Relaxed structures: HfZr2TiO8

In HfZr2TiO8, every Zr atom was replaced by Ge or Ru. Each began in the structure of HfZr2TiO8, and the atoms and the lattice relaxed within its symmetry.

HfZr2TiO8 (Cmm2), relaxed in r2SCAN (VASP):
{"group": "Cmm2", "cell": {"a": 6.764, "b": 6.774, "c": 6.356}, "sites": [["Hf", "2a", 0, 0, 0.2451], ["O", "4d", 0.1931, 0, 0.4971], ["O", "4d", 0.2044, 0, 0.0027], ["O", "4e", 0, 0.308, 0.2366], ["O", "4e", 0, 0.3104, 0.7637], ["Ti", "2b", 0, 0.5, 0.0007], ["Zr", "2a", 0, 0, 0.7552], ["Zr", "2b", 0, 0.5, 0.4988]]}

HfZr2TiO8 (Cmm2), relaxed in LDA (GPAW):
{"group": "Cmm2", "cell": {"a": 6.687, "b": 6.695, "c": 6.274}, "sites": [["Hf", "2a", 0, 0, 0.2455], ["O", "4d", 0.1942, 0, 0.4992], ["O", "4d", 0.2048, 0, 0.0007], ["O", "4e", 0, 0.309, 0.2374], ["O", "4e", 0, 0.3097, 0.7628], ["Ti", "2b", 0, 0.5, 0], ["Zr", "2a", 0, 0, 0.7547], ["Zr", "2b", 0, 0.5, 0.4996]]}

HfGe2TiO8 (Cmm2), relaxed in LDA (GPAW):
{"group": "Cmm2", "cell": {"a": 6.355, "b": 6.432, "c": 5.988}, "sites": [["Ge", "2a", 0, 0, 0.7459], ["Ge", "2b", 0, 0.5, 0.5091], ["Hf", "2a", 0, 0, 0.2491], ["O", "4d", 0.1967, 0, 0.979], ["O", "4d", 0.2025, 0, 0.515], ["O", "4e", 0, 0.3011, 0.7482], ["O", "4e", 0, 0.3172, 0.2595], ["Ti", "2b", 0, 0.5, 0.9927]]}

HfRu2TiO8 (Cmm2), relaxed in PBEsol (Quantum ESPRESSO):
{"group": "Cmm2", "cell": {"a": 6.636, "b": 6.636, "c": 5.905}, "sites": [["Hf", "2a", 0, 0, 0.7582], ["O", "4d", 0.1894, 0.5, 0.7459], ["O", "4d", 0.2101, 0.5, 0.243], ["O", "4e", 0, 0.2079, 0.0152], ["O", "4e", 0, 0.2106, 0.4913], ["Ru", "2a", 0, 0, 0.2581], ["Ru", "2b", 0, 0.5, 0.4825], ["Ti", "2b", 0, 0.5, 0.0102]]}

HfRu2TiO8 (Cmm2), relaxed in LDA (GPAW):
{"group": "Cmm2", "cell": {"a": 6.577, "b": 6.579, "c": 5.839}, "sites": [["Hf", "2a", 0, 0, 0.2422], ["O", "4d", 0.2075, 0, 0.9824], ["O", "4d", 0.2121, 0, 0.5106], ["O", "4e", 0, 0.2883, 0.7558], ["O", "4e", 0, 0.3112, 0.2566], ["Ru", "2a", 0, 0, 0.7408], ["Ru", "2b", 0, 0.5, 0.5184], ["Ti", "2b", 0, 0.5, 0.9879]]}

HfRu2TiO8 (Cmm2), held on the lattice of HfZr2TiO8, relaxed in r2SCAN (VASP):
{"group": "Cmm2", "cell": {"a": 6.764, "b": 6.774, "c": 6.356}, "sites": [["Hf", "2a", 0, 0, 0.2406], ["O", "4d", 0.2028, 0, 0.502], ["O", "4d", 0.2057, 0, 0.9931], ["O", "4e", 0, 0.2933, 0.7451], ["O", "4e", 0, 0.3108, 0.2457], ["Ru", "2a", 0, 0, 0.7415], ["Ru", "2b", 0, 0.5, 0.5222], ["Ti", "2b", 0, 0.5, 0.0238]]}

HfRu2TiO8 (Cmm2), held on the lattice of HfZr2TiO8, relaxed in PBEsol (Quantum ESPRESSO):
{"group": "Cmm2", "cell": {"a": 6.751, "b": 6.758, "c": 6.325}, "sites": [["Hf", "2a", 0, 0, 0.244], ["O", "4d", 0.2027, 0, 0.5028], ["O", "4d", 0.2059, 0, 0.99], ["O", "4e", 0, 0.2921, 0.7427], ["O", "4e", 0, 0.3128, 0.2482], ["Ru", "2a", 0, 0, 0.7422], ["Ru", "2b", 0, 0.5, 0.5233], ["Ti", "2b", 0, 0.5, 0.0231]]}

HfRu2TiO8 (Cmm2), held on the lattice of HfZr2TiO8, relaxed in LDA (GPAW):
{"group": "Cmm2", "cell": {"a": 6.687, "b": 6.695, "c": 6.274}, "sites": [["Hf", "2a", 0, 0, 0.246], ["O", "4d", 0.2039, 0, 0.505], ["O", "4d", 0.2047, 0, 0.9871], ["O", "4e", 0, 0.2922, 0.7432], ["O", "4e", 0, 0.3141, 0.2502], ["Ru", "2a", 0, 0, 0.7427], ["Ru", "2b", 0, 0.5, 0.523], ["Ti", "2b", 0, 0.5, 0.0172]]}
